Relaxed structures: RhCo2Ni

One point defect at a time was put into RhCo2Ni: Rh-on-Co antisite (next to 8 Co and 4 Ni); Co-on-Ni antisite; Rh vacancy. The perfect cell has 32 atoms. Its lattice was held, and the atoms relaxed.

A neutral Rh-on-Co antisite (next to 8 Co and 4 Ni) in RhCo2Ni (P4mm), 32-atom cell, spin-polarized, relaxed in r2SCAN:
{"group": "I4mm", "cell": {"a": 7.279, "c": 14.059}, "sites": [["Co", "2a", 0, 0, 0.6174], ["Co", "4b", 0, 0.5, 0.1173], ["Co", "8c", 0.2472, 0.2472, 0.6168], ["Co", "8d", 0, 0.2494, 0.4993], ["Co", "8d", 0, 0.2569, 0.9979], ["Ni", "8d", 0, 0.2487, 0.736], ["Ni", "8d", 0, 0.255, 0.2373], ["Rh", "2a", 0, 0, 0.1164], ["Rh", "2a", 0, 0, 0.3678], ["Rh", "2a", 0, 0, 0.8698], ["Rh", "4b", 0, 0.5, 0.3678], ["Rh", "8c", 0.2499, 0.2499, 0.3681]]}

A neutral Rh-on-Co antisite (next to 8 Co and 4 Ni) in RhCo2Ni (P4mm), 32-atom cell, spin-polarized, relaxed in PBEsol:
{"group": "I4mm", "cell": {"a": 7.195, "c": 14.013}, "sites": [["Co", "2a", 0, 0, 0.6163], ["Co", "4b", 0, 0.5, 0.1167], ["Co", "8c", 0.247, 0.247, 0.6161], ["Co", "8d", 0, 0.2497, 0.4996], ["Co", "8d", 0, 0.2564, 0.9981], ["Ni", "8d", 0, 0.2486, 0.7359], ["Ni", "8d", 0, 0.255, 0.2375], ["Rh", "2a", 0, 0, 0.1165], ["Rh", "2a", 0, 0, 0.368], ["Rh", "2a", 0, 0, 0.87], ["Rh", "4b", 0, 0.5, 0.3683], ["Rh", "8c", 0.25, 0.25, 0.8685]]}

A neutral Co-on-Ni antisite in RhCo2Ni (P4mm), 32-atom cell, spin-polarized, relaxed in r2SCAN:
{"group": "I4mm", "cell": {"a": 7.279, "c": 14.059}, "sites": [["Co", "2a", 0, 0, 0.0001], ["Co", "2a", 0, 0, 0.2342], ["Co", "2a", 0, 0, 0.4986], ["Co", "4b", 0, 0.5, 0.4997], ["Co", "8c", 0.2499, 0.2499, 0.4996], ["Co", "8d", 0, 0.2505, 0.6168], ["Co", "8d", 0, 0.251, 0.1179], ["Ni", "2a", 0, 0, 0.7355], ["Ni", "4b", 0, 0.5, 0.2356], ["Ni", "8c", 0.2474, 0.2474, 0.7359], ["Rh", "8d", 0, 0.2497, 0.3671], ["Rh", "8d", 0, 0.25, 0.8688]]}

A neutral Co-on-Ni antisite in RhCo2Ni (P4mm), 32-atom cell, spin-polarized, relaxed in PBEsol:
{"group": "I4mm", "cell": {"a": 7.195, "c": 14.013}, "sites": [["Co", "2a", 0, 0, 0.2347], ["Co", "2a", 0, 0, 0.4995], ["Co", "2a", 0, 0, 0.9995], ["Co", "4b", 0, 0.5, 0.0001], ["Co", "8c", 0.2499, 0.2499, 0.9998], ["Co", "8d", 0, 0.2488, 0.1171], ["Co", "8d", 0, 0.2501, 0.6162], ["Ni", "2a", 0, 0, 0.7357], ["Ni", "4b", 0, 0.5, 0.2354], ["Ni", "8c", 0.2493, 0.2493, 0.7358], ["Rh", "8d", 0, 0.2497, 0.368], ["Rh", "8d", 0, 0.2503, 0.8688]]}

A neutral Rh vacancy in RhCo2Ni (P4mm), 32-atom cell, spin-polarized, relaxed in r2SCAN:
{"group": "I4mm", "cell": {"a": 7.279, "c": 14.059}, "sites": [["Co", "2a", 0, 0, 0.1168], ["Co", "2a", 0, 0, 0.6165], ["Co", "4b", 0, 0.5, 0.1175], ["Co", "8c", 0.2489, 0.2489, 0.1174], ["Co", "8d", 0, 0.2495, 0.4996], ["Co", "8d", 0, 0.25, 0.9983], ["Ni", "8d", 0, 0.2492, 0.2357], ["Ni", "8d", 0, 0.2504, 0.7362], ["Rh", "2a", 0, 0, 0.8685], ["Rh", "4b", 0, 0.5, 0.3682], ["Rh", "8c", 0.2382, 0.2382, 0.3683]]}

A neutral Rh vacancy in RhCo2Ni (P4mm), 32-atom cell, spin-polarized, relaxed in PBEsol:
{"group": "I4mm", "cell": {"a": 7.195, "c": 14.013}, "sites": [["Co", "2a", 0, 0, 0.1165], ["Co", "2a", 0, 0, 0.6158], ["Co", "4b", 0, 0.5, 0.1159], ["Co", "8c", 0.2496, 0.2496, 0.1165], ["Co", "8d", 0, 0.2491, 0.999], ["Co", "8d", 0, 0.2501, 0.5003], ["Ni", "8d", 0, 0.2488, 0.2358], ["Ni", "8d", 0, 0.2505, 0.7362], ["Rh", "2a", 0, 0, 0.8685], ["Rh", "4b", 0, 0.5, 0.3682], ["Rh", "8c", 0.2384, 0.2384, 0.3686]]}
